Computed properties of Ca2Zn3Se5 (R3m)

Ca2Zn3Se5 was derived from Mg2Zn3S5 (R3m; itself made from ZnS by substitution) by replacing S by Se, then replacing Mg by Ca.

Structure relaxed by r2SCAN in our DFT code. Also run on that structure: the hybrid HSE06 (VASP). Relaxed separately: PBEsol (our DFT code).

Computing times, on virtual CPUs of a shared AMD EPYC server
Method | k-points | One run
r2SCAN (our DFT code) | 7×7×7 | 2.6 min on 1 CPU
PBEsol (our DFT code) | 7×7×7 | 83 s on 1 CPU
rSCAN (VASP) | 7×7×7 | not given
LMBJ (VASP) | 7×7×7 | not given
HSE06 (VASP) | 4×4×4 | not given
DD-r2SCANH+SOC (our DFT code) | 4×4×4 | 5.2 min on 16 CPUs
One run is the wall time to compute the 10-atom cell from scratch, at fixed geometry with those k-points, plus any analysis of its bands, orbitals and charges, which differs between methods. One run of DD-r2SCANH+SOC (our DFT code) leaves out the run for its permittivity.

A machine-learned potential finds that this structure, once disturbed, distorts and gains at least 70 meV per atom.

The crystal is trigonal (R3m). Its primitive cell in JSON:
{"lattice_angstrom": [[-3.6225, -2.0915, 0.0], [3.6225, -2.0915, 0.0], [1.2075, 2.0915, 17.8883]], "species": ["Ca", "Ca", "Se", "Se", "Se", "Se", "Se", "Zn", "Zn", "Zn"], "fractional": [[0.9461, 0.473, 0.4192], [0.4586, 0.7293, 0.188], [0.6256, 0.3128, 0.9383], [0.8396, 0.9198, 0.7594], [0.0529, 0.5264, 0.5793], [0.5641, 0.782, 0.3461], [0.0774, 0.0387, 0.1161], [0.5341, 0.267, 0.8011], [0.7486, 0.8743, 0.623], [0.9864, 0.9932, 0.9795]]}

At 0 K, r2SCAN finds a vibration that is very soft or unstable.

Property | r2SCAN | HSE06 | PBEsol
Band gap (eV) | 1.88 | 2.39 | 1.32
Formation energy (eV/atom) | −1.232 | n/a | −1.019
Volume per atom (Å³) | 27.11 | n/a | 26.47
Harmonic-mean electron mass (m_e) | 0.178 | n/a | 0.145

In r2SCAN the gap is direct; the valence edge is mainly Se p; the conduction edge is mainly Zn s and Se s. LMBJ in the program VASP disagrees on the harmonic-mean electron mass, giving 0.276 m_e.